Triclinic V4Mn2Ni3O18 from first principles

The starting structure is that of CoV2O6 (P-1), with the V on one of its sites replaced by Mn, and Co replaced by Ni.

VASP relaxed the atoms and the lattice in PBE+U, with PBE PAW potentials (O, V_pv, Mn_pv, Ni_pv), a 520 eV cutoff, Gaussian smearing of 0.05 eV, U = 3.25 eV on V d, U = 3.9 eV on Mn d, U = 6.2 eV on Ni d and 5×3×3 k-points along the computed cell's own vectors. r2SCAN was run once at that geometry, with no U, from the same starting spins. The spins are collinear and spin–orbit coupling is left out, so no moment has an orbital part. An atom's moment is the part within a sphere round it, so the atoms' moments needn't add up to the cell's. In a test, such moments on V to Ni lay typically 0.2 to 0.4 μB from measured ordered moments. In a test, a search of spin orders like the one below ended with antiparallel spins for three in four known antiferromagnets, and with parallel ones for seven in eight ferromagnets.

Computing times, on virtual CPUs of a shared Intel Xeon server
Method | k-points | Work | Runs | Total CPU time
PBE+U (VASP) | 5×3×3 | 1 cell of 27 atoms, relaxed | 12 | 14 h
r2SCAN (VASP) | 5×3×3 | 1 cell of 27 atoms, fixed geometry | 1 | 2.3 h
A total includes any relaxation, mostly from another method's geometry, and further runs for band edges, spin states, other properties or references, whose cells and meshes can differ.

The PBE+U formation energy is against the pure elements, each relaxed by the same method but with no U on V, Mn or Ni. It includes the fitted corrections of Wang et al. (2021) that the Materials Project uses: −0.687 eV for each O, −1.700 eV for each V, −1.668 eV for each Mn and −2.541 eV for each Ni. In a test on known compounds, such values lay typically 0.05 eV per atom from measured enthalpies, and over 0.18 in one case of ten. It doesn't show whether the crystal is stable against other compounds.

Net spin moment of the 27-atom cell: PBE+U gives 10.00 μB, r2SCAN gives 10.00 μB
Formation energy: PBE+U gives −1.831 eV/atom
Volume: PBE+U gives 11.34 Å³ per atom

In PBE+U the state given has antiparallel spins that don't cancel, and a gap at the computed k-points. Its spins started with sizes of 3 μB on V, 5 μB on Mn and 1 μB on Ni. The crystal was first relaxed from a start with parallel spins, and two other patterns of signs were then tried at that geometry. The first state is the one given. The nearest other had antiparallel spins that don't cancel, with a net moment of 2.00 μB for this cell, and lay 44 meV per atom of Mn or Ni above it. An order that wasn't tried may lie lower. The relaxation kept the symmetry of the atoms and their starting spins. Any distortions of under 0.02 Å were then averaged out.

The crystal is triclinic (P-1). Its 27-atom cell in JSON:
{"lattice_angstrom": [[4.877, -0.0346, -0.0164], [-0.5892, 7.1226, -0.0264], [-0.0215, -1.8816, 8.8262]], "species": ["O", "O", "O", "O", "O", "O", "O", "O", "O", "O", "O", "O", "O", "O", "O", "O", "O", "O", "V", "V", "V", "V", "Mn", "Mn", "Ni", "Ni", "Ni"], "fractional": [[0.8179, 0.1353, 0.0233], [0.8337, 0.1478, 0.3602], [0.3478, 0.1625, 0.4923], [0.1046, 0.8203, 0.3009], [0.3597, 0.2074, 0.2078], [0.2913, 0.5251, 0.4225], [0.6403, 0.7926, 0.7922], [0.1821, 0.8647, 0.9767], [0.7087, 0.4749, 0.5775], [0.7026, 0.472, 0.9112], [0.1663, 0.8522, 0.6398], [0.2974, 0.528, 0.0888], [0.7832, 0.4621, 0.2373], [0.6661, 0.8388, 0.0953], [0.6522, 0.8375, 0.5077], [0.2168, 0.5379, 0.7627], [0.8954, 0.1797, 0.6991], [0.3339, 0.1612, 0.9047], [0.447, 0.7174, 0.6074], [0.8821, 0.4222, 0.7377], [0.1179, 0.5778, 0.2623], [0.553, 0.2826, 0.3926], [0.4505, 0.6987, 0.9477], [0.5495, 0.3013, 0.0523], [0.0133, 0.0091, 0.1657], [0.0, 0.0, 0.5], [0.9867, 0.9909, 0.8343]]}

Spin moments in μB, in the same order of atoms:
PBE+U: −0.33 0.01 −0.01 0.00 −0.05 −0.01 −0.05 −0.33 −0.01 −0.06 0.01 −0.06 −0.02 −0.47 −0.01 −0.02 0.00 −0.47 0.14 0.13 0.13 0.14 3.14 3.14 1.75 1.76 1.75
r2SCAN: −0.17 0.04 0.02 0.03 0.01 0.00 0.01 −0.17 0.00 −0.02 0.04 −0.02 0.00 −0.42 0.02 0.00 0.03 −0.42 0.14 0.13 0.13 0.14 2.86 2.86 1.57 1.61 1.57